Relaxed structures: ZrOS

In ZrOS, every O atom was replaced by Se or Te. Each began in the structure of ZrOS, and the atoms and the lattice relaxed within its symmetry.

ZrSeS (P213), unstable to distortion according to a learned potential, relaxed in PBEsol (VASP):
{"group": "P2_13", "cell": {"a": 6.366}, "sites": [["S", "4a", 0.0029, 0.9971, 0.4971], ["Se", "4a", 0.0072, 0.0072, 0.0072], ["Zr", "4a", 0.2264, 0.7264, 0.7736]]}
